Crystal record: TaNb2RuN4 (Pmm2)

TaNb2RuN4 was built from TaNb2MoN4 (Pmm2; itself made from NbN by substitution) by replacing Mo by Ru.

The geometry is from PBEsol (VASP, 520 eV cutoff) under symmetry constraints. Values from the machine-learned potential MACE-MPA-0 follow a separate relaxation.

Computing times, on virtual CPUs of a shared server
Method | k-points | One run
PBEsol (VASP) | 13×7×8 | 2.6 min on 2 CPUs
MACE-MPA-0 | n/a | under 1 s on 1 CPU
One run is the wall time to compute the 8-atom cell from scratch, at fixed geometry with those k-points, plus any analysis of its bands, orbitals and charges, which differs between methods.

The density of states is a broadened average over interpolated bands, and can be 20% or more from the value at the Fermi level itself.

Property | Method and value
Formation energy (eV/atom) | PBEsol gives −0.849, MACE-MPA-0 gives −0.647
Volume per atom (Å³) | PBEsol gives 10.88, MACE-MPA-0 gives 10.91
Density of states at E_F (states/eV per atom) | PBEsol gives 0.51

It has no band gap in PBEsol, and the states at the Fermi level are mainly Ru d and Nb d.

At 0 K, MACE-MPA-0 finds almost no stiffness against one strain.

The crystal is orthorhombic (Pmm2). Its primitive cell in POSCAR format:
TaNb2RuN4
1.0
0 0 -2.9088
-5.5436 0 0
0 5.3966 0
N Nb Ru Ta
4 2 1 1
Direct
0 0.7264 0.0388
0 0.2736 0.0388
0.5 0.7342 0.5272
0.5 0.2658 0.5272
0 0 0.618
0 0.5 0.363
0.5 0 0.0246
0.5 0.5 0.8625